Crystal record: Ta2WMo3N6 (P3m1)

This crystal was modelled from Nb2WMo3N6 (P3m1; itself made from MoN by substitution) by replacing Nb by Ta.

VASP relaxed the cell in r2SCAN, with PBE PAW potentials (N, Mo_sv, Ta_pv, W_sv), a 520 eV cutoff, Gaussian smearing of 0.1 eV. A copy was also relaxed with PBEsol (VASP) and the machine-learned potential PET-MAD-S 1.6.

Computing times, on virtual CPUs of a shared AMD EPYC server
Method | k-points | One run
r2SCAN (VASP) | 14×14×2 | not given
r2SCAN (GPAW) | 14×14×2 | 6.5 min on 8 CPUs
PBEsol (VASP) | 14×14×2 | not given
SCAN (VASP) | 14×14×2 | not given
PET-MAD-S 1.6 | n/a | under 1 s on 1 CPU
One run is the wall time to compute the 12-atom cell from scratch, at fixed geometry with those k-points, plus any analysis of its bands, orbitals and charges, which differs between methods.

A machine-learned potential finds that this structure, once disturbed, distorts and gains at least 6 meV per atom. The density of states is a broadened average over interpolated bands, and can be 20% or more from the value at the Fermi level itself.

The crystal is trigonal (P3m1). Its primitive cell in POSCAR format:
Ta2WMo3N6
1.0
1.4352 -2.4858 0
1.4352 2.4858 0
0 0 17.3005
N Ta Mo W
6 2 3 1
Direct
0.6667 0.3333 0.085
0.3333 0.6667 0.2504
0.6667 0.3333 0.4147
0.3333 0.6667 0.5799
0.6667 0.3333 0.7493
0.3333 0.6667 0.9203
0 0 0.6635
0 0 0.8349
0 0 0.1693
0 0 0.3326
0 0 0.4957
0 0 0.0044

Formation energy (eV/atom): r2SCAN gives −0.658, PBEsol gives −0.765, PET-MAD-S 1.6 gives −0.664
Volume per atom (Å³): r2SCAN gives 10.29, PBEsol gives 10.10, PET-MAD-S 1.6 gives 10.26
Bulk modulus (GPa): PET-MAD-S 1.6 gives 300
Density of states within 0.4 eV of E_F (states/eV per atom): r2SCAN gives 0.40, PBEsol gives 0.40

It has no band gap in r2SCAN.

At 0 K, PET-MAD-S 1.6 finds it unstable, with imaginary vibration in a supercell of 48 atoms (down to 210i cm⁻¹).